Relaxed structures from a DFT study of Li on Si's site in SiO2 (P3221)

They can include metastable forms and reference structures, such as a clean host or a free molecule. Learned potentials proposed many of the starting structures, and made any amorphous part.

A periodic cell (1 Li, 48 O and 23 Si atoms, atomic moments summing to 0.8 μB), relaxed in r2SCAN:
72
Lattice="-4.9196 -8.521 0 -9.8392 0 0 0 0 -10.8317" pbc="T T T"
Si -6.042 -1.931 -10.781
Si -8.713 -6.569 -10.671
Si -10.905 -2.047 -10.713
O -12.05 -5.68 -10.161
O -4.779 -6.366 -10.103
O -4.627 -1.669 -10.059
O -7.389 -6.47 -9.777
O -9.594 -1.645 -9.794
O -9.918 -7.024 -9.709
O -2.194 -2.627 -9.72
O -7.084 -2.537 -9.709
Si -5.979 -6.365 -9.062
Si -11.284 -6.51 -8.972
Si -3.513 -2.086 -8.968
Si -8.453 -2.422 -8.916
O -9.047 -3.845 -8.465
O -12.288 -7.626 -8.444
O -5.869 -7.685 -8.092
O -5.899 -5.069 -8.121
O -3.081 -0.787 -8.122
O -4.058 -3.219 -7.979
O -10.882 -5.518 -7.752
Li -13.794 -8.27 -7.681
O -8.187 -1.6 -7.464
Si -7.079 -8.368 -7.214
Si -9.928 -4.364 -7.2
Si -4.906 -4.281 -7.122
O -6.781 -1.412 -7.109
O -8.073 -7.284 -6.575
O -10.776 -3.151 -6.565
O -3.9 -5.259 -6.358
O -13.099 -7.809 -6.061
O -1.335 -0.632 -6.078
O -8.93 -4.88 -6.043
O -5.839 -3.576 -6.028
Si -6.398 -2.123 -5.636
Si -8.353 -6.228 -5.388
Si -1.328 -2.104 -5.409
Si -13.26 -6.388 -5.318
O -2.815 -2.429 -4.907
O -5.191 -1.363 -4.842
O -11.872 -5.878 -4.654
O -7.659 -2.271 -4.684
O -6.966 -5.935 -4.641
O -9.414 -6.813 -4.321
O -4.501 -6.626 -4.121
O -10.189 -2.084 -4.139
Si -4.016 -2.034 -3.918
Si -10.817 -6.484 -3.592
Si -5.977 -6.47 -3.488
Si -8.72 -2.229 -3.492
O -4.546 -3.424 -3.292
O -11.353 -7.857 -2.939
O -6.521 -7.86 -2.88
O -8.656 -3.63 -2.681
O -3.504 -1.105 -2.695
O -8.428 -1.003 -2.485
O -10.636 -5.366 -2.439
O -5.965 -5.39 -2.286
Si -5.058 -4.107 -1.928
Si -12.362 -8.432 -1.821
Si -2.579 -0.088 -1.834
Si -9.69 -4.332 -1.65
O -13.217 -7.212 -1.224
O -8.503 -7.606 -1.064
O -5.92 -3.037 -1.107
O -3.822 -4.61 -1.021
O -10.553 -3.162 -0.972
O -1.652 -0.778 -0.692
O -6.601 -0.58 -0.614
O -8.909 -5.103 -0.483
Si -3.523 -5.972 -0.203

A periodic cell (48 O and 24 Si atoms), relaxed in HSE06:
72
Lattice="-4.9196 -8.521 0 -9.8392 0 0 0 0 -10.8317" pbc="T T T"
Si -6.109 -2.018 -10.829
O -12.052 -6.018 -10.185
O -9.552 -1.777 -10.2
O -4.646 -1.779 -10.206
O -7.136 -6.025 -10.15
O -9.598 -6.781 -9.702
O -4.673 -6.771 -9.686
O -7.1 -2.507 -9.654
O -2.177 -2.466 -9.667
Si -11.038 -6.522 -9.031
Si -6.108 -6.516 -9.008
Si -8.561 -2.263 -9.025
Si -3.639 -2.249 -9.039
O -11.558 -7.9 -8.38
O -9.078 -3.638 -8.371
O -4.134 -3.636 -8.392
O -6.61 -7.889 -8.334
O -10.943 -5.404 -7.875
O -6.01 -5.387 -7.863
O -8.505 -1.136 -7.875
O -3.595 -1.121 -7.887
Si -7.579 -8.519 -7.215
Si -10.02 -4.262 -7.221
Si -5.064 -4.253 -7.228
Si -7.573 0 -7.222
O -13.423 -7.38 -6.573
O -8.527 -7.383 -6.579
O -10.965 -3.126 -6.584
O -5.987 -3.111 -6.579
O -9.099 -4.884 -6.051
O -4.13 -4.874 -6.073
O -6.649 -0.629 -6.061
O -1.753 -0.64 -6.047
Si -8.576 -6.267 -5.417
Si -3.638 -6.259 -5.413
Si -6.117 -2.007 -5.421
Si -1.216 -2.018 -5.414
O -12.02 -6.039 -4.766
O -7.107 -6.04 -4.798
O -9.607 -1.767 -4.763
O -4.69 -1.711 -4.721
O -4.648 -6.739 -4.253
O -7.143 -2.538 -4.294
O -2.229 -2.53 -4.267
O -9.561 -6.755 -4.238
Si -11.019 -6.527 -3.599
Si -6.113 -6.523 -3.624
Si -8.582 -2.272 -3.625
Si -3.669 -2.253 -3.598
O -11.533 -7.909 -2.954
O -6.616 -7.908 -2.981
O -9.111 -3.644 -2.97
O -4.204 -3.632 -2.967
O -6.067 -5.402 -2.465
O -8.484 -1.15 -2.472
O -10.96 -5.411 -2.435
O -3.552 -1.151 -2.427
Si -10.028 -4.267 -1.8
Si -5.126 -4.274 -1.811
Si -7.556 -0.017 -1.808
Si -2.617 0.001 -1.807
O -13.414 -7.405 -1.157
O -8.466 -7.376 -1.167
O -10.963 -3.128 -1.152
O -6.059 -3.146 -1.146
O -4.177 -4.905 -0.672
O -1.671 -0.612 -0.654
O -9.082 -4.884 -0.647
O -6.634 -0.643 -0.642
Si -8.572 -6.268 -0.001
Si -3.662 -6.276 -0.008
Si -1.173 -1.997 -0.004

A periodic cell (1 Li, 48 O and 23 Si atoms, charge +2, net moment 1 μB), relaxed in DD-RSH-CAM:
72
Lattice="-4.9196 -8.521 0 -9.8392 0 0 0 0 -10.8317" pbc="T T T"
Si -8.527 -6.252 -10.777
O -9.618 -2.176 -10.369
O -7.139 -2.945 -10.197
O -12.234 -5.942 -10.101
O -4.807 -1.796 -10.061
Si -8.636 -3.349 -9.973
O -9.753 -6.701 -9.91
O -7.271 -5.896 -9.899
O -4.854 -6.644 -9.826
O -2.308 -2.447 -9.728
Si -11.113 -6.457 -9.128
Si -3.703 -2.213 -8.993
Si -6.107 -6.405 -8.898
O -11.328 -8.002 -8.614
O -8.997 -3.942 -8.57
O -6.603 -7.776 -8.266
O -4.104 -3.534 -8.225
O -10.932 -5.474 -7.899
O -3.592 -1.001 -7.947
O -13.627 -8.1 -7.744
O -5.825 -5.365 -7.732
Si -9.934 -4.363 -7.322
Si -2.581 -0.006 -7.203
Li -10.313 -8.468 -7.051
Si -5.024 -4.147 -7.071
O -8.837 -0.549 -7.119
O -10.748 -3.15 -6.7
O -8.52 -7.51 -6.489
O -6.011 -3.087 -6.463
O -9.023 -4.991 -6.186
O -1.689 -0.751 -6.131
O -4.025 -4.633 -5.887
O -6.521 -0.538 -5.903
Si -10.966 -2.105 -5.51
Si -8.599 -6.311 -5.419
Si -6.173 -1.914 -5.346
O -7.185 -6.09 -4.732
O -9.636 -1.862 -4.7
O -4.712 -1.83 -4.623
Si -3.693 -5.188 -4.466
O -2.222 -2.63 -4.448
O -9.677 -6.716 -4.329
O -12.039 -5.612 -4.242
O -7.156 -2.547 -4.227
O -4.676 -6.348 -4.038
Si -3.56 -2.257 -3.692
Si -8.562 -2.233 -3.592
Si -6.196 -6.402 -3.538
Si -10.959 -6.489 -3.436
O -4.033 -3.906 -3.261
O -11.541 -7.841 -2.879
O -6.541 -7.812 -2.903
O -9.058 -3.552 -2.796
O -3.346 -1.214 -2.495
O -8.497 -1.08 -2.494
O -6.227 -5.224 -2.436
O -10.527 -5.616 -2.149
Si -5.06 -4.271 -1.939
Si -7.568 -0.004 -1.797
Si -2.522 -0.002 -1.803
Si -9.978 -4.213 -1.717
O -5.603 -2.881 -1.455
O -11.138 -3.272 -1.182
O -13.402 -7.424 -1.105
O -8.28 -7.311 -1.105
O -4.147 -4.938 -0.849
O -6.677 -0.69 -0.66
O -1.63 -0.689 -0.679
O -8.975 -4.611 -0.364
Si -6.059 -2.051 -0.158
Si -1.294 -2.11 -0.063
Si -3.744 -6.264 -0.047

A periodic cell (1 Li, 48 O and 23 Si atoms, charge +1), relaxed in DD-RSH-CAM:
72
Lattice="-4.9196 -8.521 0 -9.8392 0 0 0 0 -10.8317" pbc="T T T"
Si -6.042 -2.083 -10.823
Si -10.925 -2.038 -10.711
Si -8.845 -6.55 -10.571
O -5.095 -6.45 -10.269
O -4.705 -1.779 -10.018
O -12.412 -5.888 -9.884
O -7.184 -2.569 -9.807
O -2.238 -2.616 -9.772
O -9.653 -1.653 -9.75
O -10.125 -6.96 -9.643
O -7.62 -6.32 -9.577
Si -6.125 -6.297 -9.079
Si -3.524 -2.085 -9.002
Si -8.478 -2.4 -8.931
Si -11.399 -6.427 -8.798
O -9.067 -3.76 -8.379
O -5.801 -4.983 -8.254
O -3.067 -0.756 -8.252
O -5.989 -7.552 -8.062
O -12.534 -7.347 -7.926
O -3.998 -3.143 -7.926
O -10.911 -5.415 -7.7
O -8.121 -1.532 -7.532
Li -14.111 -8.463 -7.389
Si -7.097 -8.428 -7.265
Si -4.884 -4.229 -7.197
Si -9.856 -4.373 -7.135
O -6.783 -1.468 -7.095
O -12.591 -7.519 -6.535
O -3.9 -5.236 -6.469
O -8.115 -7.584 -6.402
O -1.141 -0.761 -6.372
O -10.66 -3.288 -6.309
O -8.806 -5.085 -6.193
O -5.806 -3.602 -6.069
Si -6.376 -2.19 -5.623
Si -13.222 -6.349 -5.497
Si -8.382 -6.382 -5.387
Si -1.237 -2.056 -5.409
O -2.737 -2.144 -4.92
O -5.209 -1.455 -4.788
O -7.012 -6.101 -4.661
O -7.655 -2.339 -4.721
O -12.003 -5.935 -4.588
O -4.564 -6.911 -4.548
O -9.529 -6.761 -4.356
O -10.11 -1.912 -4.162
Si -3.92 -1.87 -3.885
Si -5.875 -6.532 -3.648
Si -10.869 -6.418 -3.567
Si -8.68 -2.203 -3.511
O -4.197 -3.227 -3.105
O -11.336 -7.73 -2.81
O -3.469 -0.809 -2.777
O -6.411 -7.71 -2.713
O -5.622 -5.293 -2.7
O -8.7 -3.552 -2.652
O -8.296 -0.98 -2.58
O -10.659 -5.225 -2.544
Si -4.849 -4.123 -1.971
Si -12.293 -8.48 -1.787
Si -7.449 -8.497 -1.774
Si -9.722 -4.292 -1.662
O -5.818 -3.237 -1.065
O -13.196 -7.408 -1.041
O -3.771 -4.815 -1.019
O -8.438 -7.614 -0.862
O -10.536 -3.156 -0.922
O -6.508 -0.75 -0.713
O -1.646 -0.81 -0.724
O -9.065 -5.175 -0.515
Si -3.698 -6.144 -0.148

A periodic cell (1 Li, 48 O and 23 Si atoms, net moment 1 μB), relaxed in DD-RSH-CAM:
72
Lattice="-4.9196 -8.521 0 -9.8392 0 0 0 0 -10.8317" pbc="T T T"
Si -8.647 -6.549 -10.68
Si -10.917 -2.084 -10.708
Si -6.094 -1.939 -10.715
O -12.101 -5.66 -10.22
O -4.815 -6.409 -10.127
O -4.74 -1.684 -9.927
O -9.903 -6.899 -9.799
O -2.283 -2.568 -9.79
O -7.384 -6.37 -9.731
O -7.204 -2.49 -9.712
O -9.683 -1.632 -9.741
Si -11.312 -6.529 -9.093
Si -5.966 -6.348 -9.057
Si -3.54 -2.059 -8.96
Si -8.526 -2.361 -8.878
O -12.201 -7.695 -8.644
O -9.136 -3.75 -8.427
O -5.776 -5.044 -8.169
O -3.061 -0.753 -8.19
O -5.901 -7.627 -8.065
O -10.942 -5.514 -7.88
O -3.979 -3.179 -7.918
Li -13.55 -8.203 -7.693
O -8.188 -1.576 -7.432
Si -9.965 -4.456 -7.253
Si -7.026 -8.446 -7.241
Si -4.849 -4.261 -7.147
O -6.837 -1.437 -7.05
O -7.976 -7.517 -6.386
O -3.904 -5.283 -6.37
O -10.77 -3.388 -6.384
O -8.895 -5.112 -6.278
O -1.235 -0.847 -6.286
O -5.794 -3.586 -6.067
O -13.222 -7.802 -5.823
Si -6.375 -2.175 -5.632
Si -8.409 -6.339 -5.419
Si -1.288 -2.185 -5.42
Si -13.371 -6.279 -5.204
O -2.761 -2.384 -4.853
O -5.171 -1.43 -4.856
O -7.609 -2.344 -4.678
O -11.983 -5.905 -4.557
O -7.14 -5.92 -4.573
O -9.553 -6.802 -4.417
O -10.119 -2.02 -4.202
O -4.672 -6.486 -4.133
Si -3.975 -1.982 -3.905
Si -10.844 -6.441 -3.567
Si -6.11 -6.35 -3.454
Si -8.685 -2.182 -3.524
O -4.502 -3.296 -3.175
O -11.299 -7.77 -2.832
O -6.519 -7.724 -2.775
O -3.46 -0.974 -2.778
O -8.683 -3.504 -2.642
O -8.341 -0.932 -2.602
O -10.575 -5.268 -2.53
O -6.062 -5.206 -2.362
Si -5.062 -4.064 -1.895
Si -12.326 -8.432 -1.807
Si -2.527 -0.085 -1.824
Si -9.641 -4.316 -1.658
O -13.215 -7.282 -1.184
O -3.881 -4.743 -1.089
O -5.858 -3.069 -0.968
O -8.389 -7.701 -0.924
O -10.488 -3.273 -0.823
O -1.579 -0.906 -0.831
O -6.598 -0.651 -0.657
O -8.793 -5.183 -0.65
Si -3.558 -6.036 -0.207

A periodic cell (1 Li, 48 O and 23 Si atoms, charge -2, net moment 1 μB), relaxed in DD-RSH-CAM:
72
Lattice="-4.9196 -8.521 0 -9.8392 0 0 0 0 -10.8317" pbc="T T T"
Si -13.466 -6.295 -10.829
Si -8.493 -6.276 -10.806
Si -6.154 -2.053 -10.763
O -9.602 -1.923 -10.2
O -12.044 -6.085 -10.138
O -7.128 -5.965 -10.058
O -4.744 -1.769 -10.074
O -2.283 -2.538 -9.828
O -9.567 -6.726 -9.722
O -4.699 -6.649 -9.73
O -7.211 -2.535 -9.7
Si -10.992 -6.553 -9.042
Si -8.644 -2.351 -8.955
Si -3.628 -2.22 -9.033
Si -6.045 -6.382 -8.937
O -11.508 -8.033 -8.577
O -9.144 -3.851 -8.533
O -6.523 -7.743 -8.284
O -4.059 -3.529 -8.252
O -3.396 -1.032 -8.007
O -5.94 -5.213 -7.869
O -10.893 -5.55 -7.826
O -8.729 -1.429 -7.756
Si -9.947 -4.377 -7.272
Si -2.482 -0.001 -7.22
Si -5.052 -4.102 -7.122
Li -7.841 -0.047 -7.053
O -13.638 -7.033 -6.763
O -10.855 -3.282 -6.553
O -5.986 -2.941 -6.593
O -8.33 -7.475 -6.474
O -8.983 -4.995 -6.161
O -1.613 -0.771 -6.144
O -4.225 -4.661 -5.886
O -6.507 -0.412 -5.88
Si -3.718 -6.168 -5.519
Si -10.953 -2.116 -5.468
Si -8.546 -6.323 -5.405
Si -6.09 -1.81 -5.43
O -12.126 -6.003 -4.762
O -9.581 -1.863 -4.723
O -4.625 -1.812 -4.731
O -7.185 -6.02 -4.637
O -9.643 -6.769 -4.351
O -4.671 -6.647 -4.281
O -7.067 -2.481 -4.297
O -2.175 -2.538 -4.341
Si -11.074 -6.502 -3.703
Si -6.061 -6.44 -3.589
Si -8.482 -2.243 -3.644
Si -3.58 -2.24 -3.649
O -11.514 -7.789 -2.867
O -6.508 -7.794 -2.875
O -8.948 -3.58 -2.896
O -4.073 -3.531 -2.856
O -10.85 -5.345 -2.608
O -3.415 -1.07 -2.558
O -5.955 -5.31 -2.462
O -8.426 -1.082 -2.542
Si -9.928 -4.293 -1.868
Si -5.001 -4.234 -1.784
Si -7.512 -0.013 -1.808
Si -2.506 -0.007 -1.808
O -10.897 -3.235 -1.177
O -13.363 -7.471 -1.064
O -8.318 -7.458 -1.036
O -5.929 -3.192 -1.032
O -9.029 -5.001 -0.756
O -4.037 -4.948 -0.73
O -6.606 -0.731 -0.709
O -1.594 -0.739 -0.735
Si -11.001 -2.11 -0.049

A periodic cell (1 Li, 48 O and 23 Si atoms, atomic moments summing to 0.8 μB), relaxed in r2SCAN:
72
Lattice="-4.9196 -8.521 0 -9.8392 0 0 0 0 -10.8317" pbc="T T T"
Si -8.681 -6.565 -10.673
Si -10.902 -2.035 -10.736
Si -6.084 -1.91 -10.744
O -12.006 -5.682 -10.23
O -4.739 -6.34 -10.105
O -4.656 -1.677 -10.044
O -7.343 -6.465 -9.801
O -9.597 -1.621 -9.815
O -9.879 -7.029 -9.704
O -2.202 -2.603 -9.749
O -7.109 -2.543 -9.669
Si -5.942 -6.369 -9.064
Si -11.28 -6.534 -9.032
Si -3.517 -2.083 -8.977
Si -8.498 -2.425 -8.909
O -12.306 -7.665 -8.554
O -9.147 -3.837 -8.499
O -5.846 -7.7 -8.106
O -5.884 -5.081 -8.109
O -3.094 -0.768 -8.15
O -4.021 -3.229 -7.979
O -10.916 -5.582 -7.769
Li -13.753 -8.303 -7.629
O -8.233 -1.663 -7.422
Si -7.048 -8.402 -7.231
Si -9.961 -4.423 -7.22
Si -4.885 -4.282 -7.12
O -6.819 -1.357 -7.087
O -8.011 -7.343 -6.514
O -10.815 -3.266 -6.506
O -3.894 -5.276 -6.356
O -8.906 -4.939 -6.118
O -1.29 -0.721 -6.148
O -5.824 -3.548 -6.049
O -13.179 -7.842 -5.945
Si -6.387 -2.101 -5.637
Si -8.322 -6.239 -5.383
Si -1.325 -2.155 -5.405
Si -13.271 -6.386 -5.277
O -2.813 -2.447 -4.884
O -5.165 -1.322 -4.885
O -11.846 -5.921 -4.657
O -6.946 -5.874 -4.643
O -7.615 -2.268 -4.645
O -9.375 -6.795 -4.291
O -4.493 -6.527 -4.051
O -10.175 -2.09 -4.142
Si -4.024 -2.012 -3.927
Si -10.797 -6.508 -3.578
Si -5.987 -6.412 -3.466
Si -8.711 -2.233 -3.482
O -4.636 -3.364 -3.287
O -11.317 -7.896 -2.926
O -6.54 -7.818 -2.906
O -8.66 -3.649 -2.693
O -3.499 -1.09 -2.708
O -8.431 -1.011 -2.462
O -10.645 -5.387 -2.421
O -6.004 -5.355 -2.242
Si -5.101 -4.06 -1.911
Si -2.572 -0.071 -1.855
Si -12.367 -8.423 -1.812
Si -9.691 -4.342 -1.65
O -13.214 -7.16 -1.289
O -8.496 -7.607 -1.065
O -5.971 -2.993 -1.093
O -3.839 -4.559 -1.026
O -10.55 -3.165 -0.979
O -1.624 -0.771 -0.74
O -6.654 -0.545 -0.551
O -8.903 -5.102 -0.479
Si -3.514 -5.939 -0.242

A periodic cell (1 Li, 48 O and 23 Si atoms, net moment 1 μB), relaxed in DD-RSH-CAM:
72
Lattice="-4.9196 -8.521 0 -9.8392 0 0 0 0 -10.8317" pbc="T T T"
Si -8.892 -6.541 -10.538
O -9.589 -2.03 -10.308
O -5.196 -6.503 -10.242
O -4.632 -1.72 -10.026
O -7.064 -2.615 -9.881
O -2.217 -2.603 -9.87
O -12.524 -6.174 -9.768
O -10.091 -7.092 -9.591
O -7.677 -6.144 -9.589
Si -8.452 -2.241 -9.236
Si -6.203 -6.334 -9.023
Si -3.486 -2.181 -9.025
Si -11.291 -6.345 -8.811
O -8.313 -0.717 -8.613
O -10.712 -4.934 -8.374
O -6.15 -7.67 -8.151
O -3.969 -3.407 -8.161
O -5.847 -5.128 -8.062
O -8.822 -3.243 -8.075
O -3.058 -0.996 -8.063
O -11.757 -7.083 -7.393
Si -9.769 -4.258 -7.293
Si -5.043 -4.063 -7.189
Si -2.107 -0.073 -7.202
O -13.108 -6.939 -7.01
Li -8.63 -0.314 -6.75
O -6.02 -3.005 -6.562
O -8.902 -5.338 -6.517
O -0.987 -0.896 -6.377
O -7.983 -7.765 -6.256
O -10.699 -3.475 -6.275
O -4.217 -4.769 -6.013
O -7.28 -0.823 -5.804
Si -3.607 -6.158 -5.562
Si -8.462 -6.462 -5.48
Si -10.888 -2.174 -5.384
Si -6.393 -1.987 -5.353
O -4.764 -6.889 -4.701
O -12.123 -6.029 -4.729
O -2.467 -2.15 -4.711
O -7.206 -5.955 -4.648
O -4.985 -1.616 -4.643
O -9.662 -6.844 -4.515
O -9.736 -2.116 -4.314
O -7.18 -2.855 -4.224
Si -3.731 -1.972 -3.762
Si -11.015 -6.583 -3.725
Si -5.998 -6.441 -3.733
Si -8.477 -2.486 -3.404
O -11.518 -7.871 -2.951
O -3.878 -3.341 -2.966
O -6.499 -7.623 -2.783
O -5.577 -5.252 -2.784
O -3.477 -0.825 -2.68
O -10.778 -5.454 -2.64
O -8.792 -3.784 -2.526
O -8.301 -1.237 -2.428
Si -4.725 -4.207 -1.955
Si -7.448 -8.441 -1.788
Si -7.41 -0.09 -1.803
Si -9.975 -4.458 -1.718
O -10.972 -3.313 -1.25
O -5.656 -3.255 -1.08
O -13.258 -7.59 -1.004
O -3.764 -5.018 -0.974
O -8.38 -7.546 -0.837
O -6.386 -0.759 -0.779
O -1.602 -0.799 -0.832
O -9.416 -5.225 -0.438
Si -11.026 -2.172 -0.158
Si -3.764 -6.338 -0.087
Si -5.924 -2.084 -0.042

A periodic cell (1 Li, 48 O and 23 Si atoms, charge +3), relaxed in HSE06:
72
Lattice="-4.9196 -8.521 0 -9.8392 0 0 0 0 -10.8317" pbc="T T T"
Si -8.546 -6.292 -10.727
O -9.602 -2.137 -10.398
O -12.117 -5.94 -10.214
O -7.116 -2.922 -10.156
O -4.776 -1.717 -10.094
O -7.191 -5.919 -9.976
Si -8.635 -3.334 -9.966
O -9.688 -6.788 -9.726
O -4.711 -6.671 -9.74
O -2.273 -2.458 -9.658
Si -11.13 -6.463 -9.083
Si -3.717 -2.233 -8.997
Si -6.07 -6.479 -8.934
O -11.508 -7.975 -8.463
O -9.002 -3.929 -8.543
O -6.594 -7.898 -8.391
O -4.201 -3.6 -8.321
O -11.022 -5.435 -7.86
O -3.633 -1.068 -7.845
O -5.886 -5.485 -7.681
O -12.662 -7.99 -7.546
Si -9.994 -4.31 -7.313
Li -10.106 -8.513 -7.175
Si -7.486 -8.518 -7.224
Si -5.074 -4.218 -7.123
O -7.714 -0.651 -6.993
O -10.819 -3.051 -6.758
O -8.539 -7.447 -6.578
O -6.113 -3.116 -6.549
O -9.097 -4.907 -6.123
O -1.651 -0.618 -6.075
O -6.637 -0.578 -5.985
O -4.064 -4.593 -5.906
Si -10.986 -2.038 -5.518
Si -8.619 -6.272 -5.437
Si -6.221 -2.073 -5.343
O -7.179 -6.047 -4.772
O -9.619 -1.858 -4.722
O -4.776 -1.722 -4.715
Si -3.708 -5.178 -4.476
O -2.273 -2.576 -4.469
O -9.687 -6.785 -4.347
O -12.026 -5.585 -4.282
O -7.193 -2.583 -4.194
O -4.672 -6.378 -4.047
Si -3.629 -2.214 -3.716
Si -10.99 -6.528 -3.453
Si -6.213 -6.421 -3.55
Si -8.636 -2.289 -3.538
O -4.11 -3.87 -3.295
O -11.626 -7.923 -2.999
O -6.601 -7.852 -2.948
O -9.122 -3.653 -2.811
O -3.472 -1.198 -2.488
O -6.266 -5.244 -2.414
O -8.569 -1.147 -2.418
O -10.608 -5.704 -2.1
Si -5.128 -4.235 -1.912
Si -12.555 -8.512 -1.81
Si -7.515 -8.516 -1.805
Si -10.059 -4.274 -1.688
O -5.692 -2.809 -1.505
O -13.468 -7.334 -1.21
O -11.207 -3.279 -1.179
O -8.385 -7.308 -1.123
O -4.187 -4.839 -0.781
O -1.687 -0.664 -0.662
O -6.724 -0.592 -0.616
O -9.035 -4.64 -0.313
Si -6.079 -1.981 -0.155
Si -3.71 -6.215 -0.068
Si -1.309 -2.094 -0.051

A periodic cell (1 Li, 48 O and 23 Si atoms, charge +2, atomic moments summing to 0.8 μB), relaxed in HSE06:
72
Lattice="-4.9196 -8.521 0 -9.8392 0 0 0 0 -10.8317" pbc="T T T"
Si -8.53 -6.275 -10.741
O -9.569 -2.126 -10.363
O -12.114 -5.909 -10.219
O -7.088 -2.937 -10.153
O -4.735 -1.76 -10.125
O -7.185 -5.9 -9.975
Si -8.608 -3.34 -9.958
O -9.676 -6.742 -9.758
O -4.73 -6.641 -9.723
O -2.245 -2.458 -9.658
Si -11.142 -6.515 -9.093
Si -3.697 -2.246 -8.995
Si -6.083 -6.444 -8.903
O -11.52 -8 -8.572
O -8.977 -3.934 -8.537
O -6.6 -7.861 -8.339
O -4.171 -3.61 -8.308
O -13.35 -8.108 -7.853
O -11.009 -5.447 -7.886
O -3.63 -1.071 -7.874
O -5.895 -5.434 -7.667
Si -9.986 -4.339 -7.321
Li -10.395 -8.495 -7.155
Si -2.606 -0.006 -7.208
Si -5.067 -4.172 -7.089
O -8.535 -0.527 -7.134
O -10.795 -3.071 -6.752
O -8.555 -7.455 -6.56
O -6.054 -3.063 -6.506
O -9.095 -4.929 -6.121
O -1.684 -0.662 -6.073
O -4.034 -4.628 -5.908
O -6.562 -0.503 -5.874
Si -10.955 -2.059 -5.506
Si -8.606 -6.287 -5.43
Si -6.173 -1.913 -5.342
O -7.145 -6.075 -4.796
O -9.571 -1.843 -4.748
O -4.673 -1.802 -4.675
Si -3.678 -5.205 -4.479
O -2.175 -2.623 -4.402
O -9.624 -6.762 -4.283
O -11.997 -5.613 -4.298
O -7.113 -2.568 -4.179
O -4.645 -6.404 -4.046
Si -3.553 -2.255 -3.683
Si -6.191 -6.435 -3.565
Si -8.561 -2.271 -3.578
Si -10.96 -6.528 -3.443
O -4.046 -3.921 -3.268
O -11.596 -7.897 -2.938
O -6.575 -7.861 -2.945
O -9.088 -3.63 -2.841
O -6.251 -5.254 -2.436
O -3.393 -1.244 -2.438
O -8.551 -1.137 -2.433
O -10.595 -5.662 -2.104
Si -5.109 -4.253 -1.928
Si -12.543 -8.518 -1.791
Si -2.553 -0.002 -1.788
Si -10.019 -4.239 -1.712
O -5.675 -2.83 -1.514
O -13.472 -7.37 -1.156
O -11.155 -3.239 -1.183
O -8.35 -7.307 -1.126
O -4.198 -4.861 -0.778
O -6.705 -0.621 -0.616
O -1.634 -0.634 -0.627
O -8.997 -4.614 -0.336
Si -6.052 -2.003 -0.161
Si -3.706 -6.218 -0.043
Si -1.271 -2.078 -0.035

A periodic cell (1 Li, 48 O and 23 Si atoms, charge +1), relaxed in HSE06:
72
Lattice="-4.9196 -8.521 0 -9.8392 0 0 0 0 -10.8317" pbc="T T T"
Si -10.937 -2.033 -10.717
Si -8.881 -6.514 -10.566
O -5.145 -6.328 -10.338
O -4.677 -1.815 -10.032
O -12.451 -5.829 -9.822
O -7.167 -2.668 -9.843
O -2.199 -2.717 -9.752
O -9.632 -1.647 -9.78
O -10.173 -6.993 -9.672
O -7.666 -6.341 -9.529
Si -6.139 -6.249 -9.092
Si -8.475 -2.462 -8.968
Si -3.493 -2.123 -8.995
Si -11.42 -6.457 -8.773
O -9.117 -3.827 -8.428
O -3.015 -0.756 -8.294
O -5.858 -4.929 -8.228
O -5.921 -7.535 -8.102
O -12.552 -7.426 -7.934
O -3.977 -3.139 -7.862
O -10.892 -5.522 -7.604
O -8.122 -1.592 -7.556
Li -14.122 -8.509 -7.401
Si -7.06 -8.396 -7.297
O -6.734 -1.527 -7.162
Si -9.866 -4.39 -7.113
Si -4.892 -4.236 -7.145
O -12.562 -7.621 -6.499
O -8.116 -7.537 -6.461
O -3.918 -5.315 -6.475
O -1.077 -0.707 -6.371
O -10.717 -3.276 -6.343
O -8.774 -5.008 -6.12
O -5.782 -3.611 -5.967
Si -6.398 -2.17 -5.625
Si -13.169 -6.396 -5.482
Si -8.318 -6.354 -5.377
Si -1.256 -2.029 -5.419
O -2.796 -2.04 -5.011
O -7.735 -2.265 -4.771
O -5.269 -1.371 -4.77
O -6.893 -6.103 -4.705
O -11.902 -5.916 -4.637
O -4.455 -6.975 -4.456
O -9.421 -6.783 -4.289
O -10.191 -1.948 -4.101
Si -3.958 -1.857 -3.915
Si -5.817 -6.585 -3.618
Si -10.819 -6.455 -3.559
Si -8.716 -2.209 -3.5
O -4.197 -3.305 -3.256
O -11.34 -7.803 -2.861
O -6.417 -7.794 -2.742
O -8.662 -3.618 -2.7
O -3.525 -0.876 -2.712
O -5.599 -5.374 -2.599
O -10.676 -5.288 -2.469
O -8.357 -1.004 -2.506
Si -4.829 -4.1 -2.016
Si -12.32 -8.464 -1.771
Si -7.495 -8.496 -1.759
Si -9.725 -4.279 -1.665
O -5.825 -3.14 -1.193
O -13.205 -7.315 -1.082
O -3.703 -4.676 -1.007
O -10.558 -3.059 -1.046
O -8.497 -7.525 -0.932
O -6.549 -0.679 -0.62
O -1.732 -0.748 -0.613
O -9.077 -5.068 -0.424
Si -3.694 -6.047 -0.159
Si -6.039 -2.073 -0.009
